Relaxed structures: Ag3AuS2

Films of Ag3AuS2 with (010) faces were cut to different thicknesses. Each has the bulk's composition, and bare surfaces. Indices refer to the conventional cell of the ordered crystal (Ibam). The in-plane lattice was held at the bulk's, and all atoms relaxed.

Ag3AuS2 (Ibam), relaxed in HSE06:
{"group": "Ibam", "cell": {"a": 5.247, "b": 12.667, "c": 7.321}, "sites": [["Ag", "4a", 0, 0, 0.25], ["Ag", "8g", 0, 0.3078, 0.25], ["Au", "4d", 0, 0.5, 0], ["S", "8j", 0.1978, 0.1381, 0.5]]}

Ag3AuS2 (Ibam), relaxed in PBEsol (doubtful: it relaxed to a cell whose proportions differ from the given one's by over 8%):
{"group": "Ibam", "cell": {"a": 4.708, "b": 12.669, "c": 7.4}, "sites": [["Ag", "4a", 0, 0, 0.25], ["Ag", "8g", 0, 0.317, 0.25], ["Au", "4d", 0, 0.5, 0], ["S", "8j", 0.1704, 0.1431, 0]]}

Ag3AuS2 (Ibam), relaxed in r2SCAN (doubtful: it relaxed to a cell whose proportions differ from the given one's by over 8%):
{"group": "Ibam", "cell": {"a": 4.941, "b": 12.802, "c": 7.447}, "sites": [["Ag", "4a", 0, 0, 0.25], ["Ag", "8g", 0, 0.3134, 0.25], ["Au", "4d", 0, 0.5, 0], ["S", "8j", 0.1843, 0.1402, 0]]}

Ag3AuS2 (Ibam), relaxed in r2SCAN+D3(BJ)-ATM (doubtful: it relaxed to a cell whose proportions differ from the given one's by over 8%):
{"group": "Ibam", "cell": {"a": 4.873, "b": 12.713, "c": 7.431}, "sites": [["Ag", "4a", 0, 0, 0.25], ["Ag", "8g", 0, 0.3137, 0.25], ["Au", "4d", 0, 0.5, 0], ["S", "8j", 0.1788, 0.1411, 0]]}

The (010) surface of Ag3AuS2 (Ibam), 6.3 Å film, relaxed in HSE06:
12
Lattice="7.3204 0 0 0 5.2594 0 0 0 17.6394" pbc="T T F"
Ag 1.83 0 6.565
Ag 5.49 0 6.565
S 0 1.529 6.985
S 3.66 3.73 6.985
Au 0 0 8.82
Au 3.66 0 8.82
Ag 1.83 2.63 8.82
Ag 5.49 2.63 8.82
S 3.66 1.529 10.655
S 0 3.73 10.655
Ag 1.83 0 11.075
Ag 5.49 0 11.075

The (010) surface of Ag3AuS2 (Ibam), 6.3 Å film, relaxed in PBEsol:
12
Lattice="7.3996 0 0 0 4.708 0 0 0 17.6394" pbc="T T F"
Ag 1.85 0 6.663
Ag 5.55 0 6.663
S 0 1.479 6.907
S 3.7 3.229 6.907
Au 0 0 8.82
Au 3.7 0 8.82
Ag 1.85 2.354 8.82
Ag 5.55 2.354 8.82
S 3.7 1.479 10.732
S 0 3.229 10.732
Ag 1.85 0 10.977
Ag 5.55 0 10.977

The (010) surface of Ag3AuS2 (Ibam), 6.3 Å film, relaxed in r2SCAN:
12
Lattice="7.446 0 0 0 4.9423 0 0 0 17.6394" pbc="T T F"
Ag 1.862 0 6.628
Ag 5.585 0 6.628
S 0 1.505 6.931
S 3.723 3.437 6.931
Au 0 0 8.82
Au 3.723 0 8.82
Ag 1.862 2.471 8.82
Ag 5.585 2.471 8.82
S 3.723 1.505 10.709
S 0 3.437 10.709
Ag 1.862 0 11.012
Ag 5.585 0 11.012

The (010) surface of Ag3AuS2 (Ibam), 6.3 Å film, relaxed in r2SCAN+D3(BJ)-ATM:
12
Lattice="7.4309 0 0 0 4.8745 0 0 0 17.6394" pbc="T T F"
Ag 1.858 0 6.632
Ag 5.573 0 6.632
S 0 1.506 6.926
S 3.715 3.369 6.926
Au 0 0 8.82
Au 3.715 0 8.82
Ag 1.858 2.437 8.82
Ag 5.573 2.437 8.82
S 3.715 1.506 10.713
S 0 3.369 10.713
Ag 1.858 0 11.007
Ag 5.573 0 11.007

The (010) surface of Ag3AuS2 (Ibam), 12.7 Å film, relaxed in HSE06:
24
Lattice="7.3204 0 0 0 5.2594 0 0 0 23.9743" pbc="T T F"
Ag 1.83 0 6.62
Ag 5.49 0 6.62
S 0 1.542 6.997
S 3.66 3.717 6.997
Ag 1.83 2.63 8.781
Ag 5.49 2.63 8.781
Au 0 0.074 8.884
Au 3.66 5.185 8.884
S 3.66 1.583 10.567
S 0 3.676 10.567
Ag 1.83 0 11.294
Ag 5.49 0 11.294
Ag 1.83 2.63 12.68
Ag 5.49 2.63 12.68
S 0 1.046 13.407
S 3.66 4.213 13.407
Au 3.66 2.556 15.09
Au 0 2.704 15.09
Ag 1.83 0 15.193
Ag 5.49 0 15.193
S 3.66 1.088 16.978
S 0 4.172 16.978
Ag 1.83 2.63 17.354
Ag 5.49 2.63 17.354

The (010) surface of Ag3AuS2 (Ibam), 12.7 Å film, relaxed in PBEsol:
24
Lattice="7.3996 0 0 0 4.708 0 0 0 23.9743" pbc="T T F"
Ag 1.85 0 6.707
Ag 5.55 0 6.707
S 0 1.485 6.91
S 3.7 3.223 6.91
Ag 1.85 2.354 8.762
Ag 5.55 2.354 8.762
Au 0 0.057 8.879
Au 3.7 4.651 8.879
S 3.7 1.554 10.629
S 0 3.154 10.629
Ag 1.85 0 11.164
Ag 5.55 0 11.164
Ag 1.85 2.354 12.81
Ag 5.55 2.354 12.81
S 0 0.8 13.345
S 3.7 3.908 13.345
Au 3.7 2.297 15.095
Au 0 2.411 15.095
Ag 1.85 0 15.212
Ag 5.55 0 15.212
S 3.7 0.869 17.064
S 0 3.839 17.064
Ag 1.85 2.354 17.268
Ag 5.55 2.354 17.268

The (010) surface of Ag3AuS2 (Ibam), 12.7 Å film, relaxed in r2SCAN:
24
Lattice="7.446 0 0 0 4.9423 0 0 0 23.9743" pbc="T T F"
Ag 1.862 0 6.639
Ag 5.585 0 6.639
S 0 1.516 6.901
S 3.723 3.426 6.901
Ag 1.862 2.471 8.736
Ag 5.585 2.471 8.736
Au 0 0.071 8.843
Au 3.723 4.872 8.843
S 3.723 1.555 10.576
S 0 3.387 10.576
Ag 1.862 0 11.205
Ag 5.585 0 11.205
Ag 1.862 2.471 12.769
Ag 5.585 2.471 12.769
S 0 0.916 13.398
S 3.723 4.026 13.398
Au 3.723 2.401 15.131
Au 0 2.542 15.131
Ag 1.862 0 15.239
Ag 5.585 0 15.239
S 3.723 0.955 17.073
S 0 3.987 17.073
Ag 1.862 2.471 17.335
Ag 5.585 2.471 17.335

The (010) surface of Ag3AuS2 (Ibam), 12.7 Å film, relaxed in r2SCAN+D3(BJ)-ATM:
24
Lattice="7.4309 0 0 0 4.8745 0 0 0 23.9743" pbc="T T F"
Ag 1.858 0 6.661
Ag 5.573 0 6.661
S 0 1.516 6.915
S 3.715 3.359 6.915
Ag 1.858 2.437 8.759
Ag 5.573 2.437 8.759
Au 0 0.068 8.862
Au 3.715 4.806 8.862
S 3.715 1.56 10.594
S 0 3.314 10.594
Ag 1.858 0 11.203
Ag 5.573 0 11.203
Ag 1.858 2.437 12.771
Ag 5.573 2.437 12.771
S 0 0.877 13.38
S 3.715 3.998 13.38
Au 3.715 2.369 15.113
Au 0 2.505 15.113
Ag 1.858 0 15.215
Ag 5.573 0 15.215
S 3.715 0.922 17.06
S 0 3.953 17.06
Ag 1.858 2.437 17.314
Ag 5.573 2.437 17.314

The (010) surface of Ag3AuS2 (Ibam), 19.0 Å film, relaxed in HSE06:
36
Lattice="7.3204 0 0 0 5.2594 0 0 0 30.3092" pbc="T T F"
Ag 1.83 0 6.628
Ag 5.49 0 6.628
S 0 1.542 7.006
S 3.66 3.718 7.006
Ag 1.83 2.63 8.79
Ag 5.49 2.63 8.79
Au 0 0.074 8.893
Au 3.66 5.185 8.893
S 3.66 1.582 10.578
S 0 3.678 10.578
Ag 1.83 0 11.297
Ag 5.49 0 11.297
Ag 1.83 2.63 12.712
Ag 5.49 2.63 12.712
S 0 1.041 13.41
S 3.66 4.219 13.41
Ag 1.83 0 15.155
Ag 5.49 0 15.155
Au 0 2.63 15.155
Au 3.66 2.63 15.155
S 3.66 1.041 16.9
S 0 4.219 16.9
Ag 1.83 2.63 17.597
Ag 5.49 2.63 17.597
Ag 1.83 0 19.012
Ag 5.49 0 19.012
S 0 1.582 19.732
S 3.66 3.678 19.732
Au 3.66 0.074 21.416
Au 0 5.185 21.416
Ag 1.83 2.63 21.519
Ag 5.49 2.63 21.519
S 3.66 1.542 23.304
S 0 3.718 23.304
Ag 1.83 0 23.681
Ag 5.49 0 23.681

The (010) surface of Ag3AuS2 (Ibam), 19.0 Å film, relaxed in PBEsol:
36
Lattice="7.3996 0 0 0 4.708 0 0 0 30.3092" pbc="T T F"
Ag 1.85 0 6.702
Ag 5.55 0 6.702
S 0 1.486 6.906
S 3.7 3.222 6.906
Ag 1.85 2.354 8.761
Ag 5.55 2.354 8.761
Au 0 0.057 8.874
Au 3.7 4.651 8.874
S 3.7 1.55 10.626
S 0 3.158 10.626
Ag 1.85 0 11.162
Ag 5.55 0 11.162
Ag 1.85 2.354 12.833
Ag 5.55 2.354 12.833
S 0 0.801 13.342
S 3.7 3.907 13.342
Ag 1.85 0 15.155
Ag 5.55 0 15.155
Au 0 2.354 15.155
Au 3.7 2.354 15.155
S 3.7 0.801 16.967
S 0 3.907 16.967
Ag 1.85 2.354 17.476
Ag 5.55 2.354 17.476
Ag 1.85 0 19.147
Ag 5.55 0 19.147
S 0 1.55 19.683
S 3.7 3.158 19.683
Au 3.7 0.057 21.435
Au 0 4.651 21.435
Ag 1.85 2.354 21.548
Ag 5.55 2.354 21.548
S 3.7 1.486 23.403
S 0 3.222 23.403
Ag 1.85 0 23.607
Ag 5.55 0 23.607

The (010) surface of Ag3AuS2 (Ibam), 19.0 Å film, relaxed in r2SCAN:
36
Lattice="7.446 0 0 0 4.9423 0 0 0 30.3092" pbc="T T F"
Ag 1.862 0 6.604
Ag 5.585 0 6.604
S 0 1.516 6.867
S 3.723 3.426 6.867
Ag 1.862 2.471 8.703
Ag 5.585 2.471 8.703
Au 0 0.07 8.808
Au 3.723 4.872 8.808
S 3.723 1.553 10.544
S 0 3.389 10.544
Ag 1.862 0 11.168
Ag 5.585 0 11.168
Ag 1.862 2.471 12.759
Ag 5.585 2.471 12.759
S 0 0.91 13.361
S 3.723 4.032 13.361
Ag 1.862 0 15.155
Ag 5.585 0 15.155
Au 0 2.471 15.155
Au 3.723 2.471 15.155
S 3.723 0.91 16.948
S 0 4.032 16.948
Ag 1.862 2.471 17.55
Ag 5.585 2.471 17.55
Ag 1.862 0 19.141
Ag 5.585 0 19.141
S 0 1.553 19.766
S 3.723 3.389 19.766
Au 3.723 0.07 21.501
Au 0 4.872 21.501
Ag 1.862 2.471 21.606
Ag 5.585 2.471 21.606
S 3.723 1.516 23.442
S 0 3.426 23.442
Ag 1.862 0 23.705
Ag 5.585 0 23.705

The (010) surface of Ag3AuS2 (Ibam), 19.0 Å film, relaxed in r2SCAN+D3(BJ)-ATM:
36
Lattice="7.4309 0 0 0 4.8745 0 0 0 30.3092" pbc="T T F"
Ag 1.858 0 6.647
Ag 5.573 0 6.647
S 0 1.515 6.902
S 3.715 3.359 6.902
Ag 1.858 2.437 8.748
Ag 5.573 2.437 8.748
Au 0 0.067 8.848
Au 3.715 4.807 8.848
S 3.715 1.559 10.583
S 0 3.316 10.583
Ag 1.858 0 11.187
Ag 5.573 0 11.187
Ag 1.858 2.437 12.781
Ag 5.573 2.437 12.781
S 0 0.872 13.361
S 3.715 4.003 13.361
Ag 1.858 0 15.155
Ag 5.573 0 15.155
Au 0 2.437 15.155
Au 3.715 2.437 15.155
S 3.715 0.872 16.948
S 0 4.003 16.948
Ag 1.858 2.437 17.529
Ag 5.573 2.437 17.529
Ag 1.858 0 19.123
Ag 5.573 0 19.123
S 0 1.559 19.726
S 3.715 3.316 19.726
Au 3.715 0.067 21.462
Au 0 4.807 21.462
Ag 1.858 2.437 21.561
Ag 5.573 2.437 21.561
S 3.715 1.515 23.407
S 0 3.359 23.407
Ag 1.858 0 23.663
Ag 5.573 0 23.663
